Relaxed structures: AuCu3

In AuCu3, every Au atom was replaced by Rh or Ag. Each began in the structure of AuCu3, and the atoms and the lattice relaxed within its symmetry.

AuCu3 (Pmmm), relaxed in LDA (VASP):
{"group": "Pmmm", "cell": {"a": 2.664, "b": 3.511, "c": 5.34}, "sites": [["Au", "1c", 0, 0, 0.5], ["Cu", "1a", 0, 0, 0], ["Cu", "2t", 0.5, 0.5, 0.2278]]}

RhCu3 (Pmmm), relaxed in PBEsol (our DFT code):
{"group": "Pmmm", "cell": {"a": 2.562, "b": 3.591, "c": 5.217}, "sites": [["Cu", "1a", 0, 0, 0], ["Cu", "2t", 0.5, 0.5, 0.2416], ["Rh", "1c", 0, 0, 0.5]]}

RhCu3 (Pmmm), relaxed in LDA (VASP):
{"group": "Pmmm", "cell": {"a": 2.534, "b": 3.558, "c": 5.175}, "sites": [["Cu", "1a", 0, 0, 0], ["Cu", "2t", 0.5, 0.5, 0.2405], ["Rh", "1c", 0, 0, 0.5]]}

RhCu3 (Pmmm), held on the lattice of AuCu3, spin-polarized, relaxed in r2SCAN (our DFT code):
{"group": "Pmmm", "cell": {"a": 2.7, "b": 3.565, "c": 5.429}, "sites": [["Cu", "1a", 0, 0, 0], ["Cu", "2t", 0.5, 0.5, 0.242], ["Rh", "1c", 0, 0, 0.5]]}

RhCu3 (Pmmm), held on the lattice of AuCu3, spin-polarized, relaxed in PBEsol (our DFT code):
{"group": "Pmmm", "cell": {"a": 2.686, "b": 3.553, "c": 5.383}, "sites": [["Cu", "1a", 0, 0, 0], ["Cu", "2t", 0.5, 0.5, 0.2432], ["Rh", "1c", 0, 0, 0.5]]}

RhCu3 (Pmmm), held on the lattice of AuCu3, spin-polarized, relaxed in LDA (VASP):
{"group": "Pmmm", "cell": {"a": 2.664, "b": 3.512, "c": 5.339}, "sites": [["Cu", "1a", 0, 0, 0], ["Cu", "2t", 0.5, 0.5, 0.242], ["Rh", "1c", 0, 0, 0.5]]}
